Monoclinic Sr3CaAu4As4 from first principles

Sr3CaAu4As4 was derived from LaAuAs (P63/mmc) by replacing La by Sr, then replacing 25% of the Sr by Ca in an ordered pattern.

Structure relaxed by r2SCAN in our DFT code. Relaxed separately: PBEsol (our DFT code) and the machine-learned potential SevenNet-l3i5.

Computing times, on virtual CPUs of a shared AMD EPYC server
Method | k-points | One run
r2SCAN (our DFT code) | 6×6×6 | 1.9 min on 2 CPUs
PBEsol (our DFT code) | 6×6×6 | 2.2 min on 1 CPU
HSE06 (VASP) | 3×3×3 | not given
SevenNet-l3i5 | n/a | under 1 s on 1 CPU
One run is the wall time to compute the 12-atom cell from scratch, at fixed geometry with those k-points, plus any analysis of its bands, orbitals and charges, which differs between methods.

The crystal is monoclinic (C2/m). Its primitive cell in extended XYZ format, in Å:
12
Lattice="-4.4718 0 0 0 7.7362 0.0023 2.2359 -3.8706 -8.3914" pbc="T T T"
As -2.236 6.455 -2.055
As 0 2.566 -2.079
As 0 -2.589 -6.334
As -2.236 1.3 -6.31
Ca 0 0 0
Sr -2.236 3.868 0.001
Sr -2.236 3.856 -4.197
Sr 0 0.009 -4.192
Au -2.236 -1.309 -6.343
Au 0 2.59 -6.372
Au 0 5.174 -2.046
Au -2.236 1.276 -2.017

Property | Method and value
Formation energy (eV/atom) | r2SCAN gives −1.046, PBEsol gives −0.919, SevenNet-l3i5 gives −0.919
Volume per atom (Å³) | r2SCAN gives 24.19, PBEsol gives 23.49, SevenNet-l3i5 gives 24.95
Bulk modulus (GPa) | PBEsol gives 65, SevenNet-l3i5 gives 53
Shear modulus (GPa) | PBEsol gives 35, SevenNet-l3i5 gives 21
Debye temperature from elasticity (K) | PBEsol gives 238, SevenNet-l3i5 gives 190

It has no band gap in r2SCAN.

At 0 K, r2SCAN finds no imaginary vibration at the zone centre.